Relaxed structures: InAlO3

The amount of N in InAlO3 was varied, by putting it in place of one O atom (4-fold site) in cells of 40 and 10 atoms. In each cell the atoms and the lattice relaxed.

N substituting for O (4-fold site) in InAlO3 (R32), 4.17% N, spin-polarized, relaxed in PBE (VASP):
{"group": "C2", "cell": {"a": 11.039, "b": 10.529, "c": 7.562, "beta": 93.61}, "sites": [["Al", "4c", 0.1021, 0.0001, 0.3956], ["Al", "4c", 0.1068, 0.497, 0.404], ["Al", "4c", 0.1466, 0.7513, 0.1037], ["Al", "4c", 0.1473, 0.2505, 0.1027], ["In", "4c", 0.1073, 0.5001, 0.8901], ["In", "4c", 0.1082, 0.0007, 0.894], ["In", "4c", 0.1417, 0.7519, 0.6061], ["In", "4c", 0.143, 0.247, 0.6074], ["N", "2b", 0, 0.6354, 0.5], ["O", "2a", 0, 0.332, 0], ["O", "2a", 0, 0.8312, 0], ["O", "2b", 0, 0.1349, 0.5], ["O", "4c", 0.0663, 0.9338, 0.6365], ["O", "4c", 0.0673, 0.4283, 0.6355], ["O", "4c", 0.0833, 0.5865, 0.1766], ["O", "4c", 0.0844, 0.0862, 0.1681], ["O", "4c", 0.1666, 0.837, 0.3281], ["O", "4c", 0.1673, 0.3338, 0.3317], ["O", "4c", 0.1814, 0.6827, 0.8666], ["O", "4c", 0.1837, 0.1825, 0.8662], ["O", "4c", 0.2467, 0.0781, 0.4982], ["O", "4c", 0.2487, 0.3858, 0.0019]]}

N substituting for O (4-fold site) in InAlO3 (R32), 16.7% N, spin-polarized, relaxed in PBE (VASP):
10
Lattice="-0.0137 0.1015 5.2672 3.6953 2.8014 2.6773 -4.0275 2.6517 -2.5701" pbc="T T T"
O -4.005 2.69 -1.144
Al -0.879 1.113 0.077
O -0.237 2.789 0.867
N 2.674 2.027 1.937
In 0.739 1.603 2.656
In -1.086 3.95 2.718
O -1.418 1.774 3.559
O 1.107 3.747 3.614
O 0.997 0.847 4.59
Al 0.553 4.456 5.311
